SrPbZrTiO6 (Pm)

This crystal was derived from Pb2ZrTiO6 (Pmm2; itself made from PbTiO3 by substitution) by replacing 50% of the Pb by Sr in an ordered pattern.

PBE: plane-wave DFT (VASP), gave the structure
PBEsol0: hybrid DFT (VASP), at the PBE geometry
SevenNet-l3i5: machine-learned potential, relaxed for itself

Computing times, on virtual CPUs of a shared server
Method | k-points | One run
PBE (VASP) | 6×3×6 | 2.9 min on 1 CPU
r2SCAN (VASP) | 6×3×6 | 3.1 min on 2 CPUs
PBEsol0 (VASP) | 4×2×3 | 5.2 min on 8 CPUs
SevenNet-l3i5 | n/a | under 1 s on 1 CPU
One run is the wall time to compute the 10-atom cell from scratch, at fixed geometry with those k-points, plus any analysis of its bands, orbitals and charges, which differs between methods.

A machine-learned potential finds that this structure, once disturbed, distorts and gains at least 11 meV per atom. The PBEsol0 k-mesh misses a band edge, which was reached by a step of 0.09 eV along the PBE bands. Spin-orbit coupling is left out of the properties listed below, though the crystal holds Pb.

The crystal is monoclinic (Pm). Its primitive cell in JSON:
{"lattice_angstrom": [[4.0549, 0.0, 0.0], [0.0, -0.0036, -8.0704], [0.0, 4.2586, 0.0023]], "species": ["O", "O", "O", "O", "O", "O", "Ti", "Zr", "Sr", "Pb"], "fractional": [[0.0, 0.9951, 0.4874], [0.5, 0.737, 0.5092], [0.5, 0.9746, 0.0236], [0.0, 0.4997, 0.506], [0.5, 0.261, 0.4864], [0.5, 0.5099, 0.9995], [0.5, 0.5068, 0.5805], [0.5, 0.0004, 0.5581], [0.0, 0.7467, 0.089], [0.0, 0.2688, 0.1408]]}

At 0 K, PBE finds it unstable, with imaginary vibration at the zone centre (down to 39i cm⁻¹).

Band gap (eV): PBE gives 2.71, PBEsol0 gives 4.93
Formation energy (eV/atom): PBE gives −2.813, SevenNet-l3i5 gives −2.765
Volume per atom (Å³): PBE gives 13.94, SevenNet-l3i5 gives 14.08

In PBE the gap is indirect; the valence edge is mainly O p; the conduction edge is mainly Ti d. Local-orbital RPBE in the program SIESTA has no result, as it relaxes the crystal to another structure.